Pt2GeSi (Pmn21)

The starting structure is that of PtSi (Pnma), with half of the Si replaced by Ge in one ordered arrangement.

How was it computed?
Structure relaxed by PBEsol in a DFT program. Relaxed separately: the machine-learned potential SevenNet-l3i5.

Computing times, on virtual CPUs of a shared Intel Xeon (Granite Rapids) server
Method | k-points | One run
PBEsol | 10×7×6 | 4 min on 1 CPU
r2SCAN+SOC | 10×7×6 | 11 min on 2 CPUs
SevenNet-l3i5 | n/a | under 1 s on 1 CPU
One run is the wall time to compute the 8-atom cell from scratch, at fixed geometry with those k-points, plus any analysis of its bands, orbitals and charges, which differs between methods.

The density of states is a broadened average over interpolated bands, and can be 20% or more from the value at the Fermi level itself.

What does the calculation predict?
Formation energy (eV/atom): PBEsol gives −0.617, SevenNet-l3i5 gives −0.598
Volume per atom (Å³): PBEsol gives 15.53, SevenNet-l3i5 gives 16.21
Density of states at E_F (states/eV per atom): PBEsol gives 0.22

It has no band gap in PBEsol.

What is known of its stability?
At 0 K, SevenNet-l3i5 finds a vibration that is very soft or unstable.

Where are the atoms?
data_Pt2GeSi
_symmetry_space_group_name_H-M 'Pmn21'
_symmetry_Int_Tables_number 31
_cell_length_a 3.626
_cell_length_b 5.71
_cell_length_c 6.001
_cell_angle_alpha 90
_cell_angle_beta 90
_cell_angle_gamma 90
loop_
_atom_site_label
_atom_site_fract_x
_atom_site_fract_y
_atom_site_fract_z
Si1 0 0.9319 0.4145
Ge1 0 0.4339 0.0847
Pt1 0 0.7609 0.8087
Pt2 0 0.2392 0.6921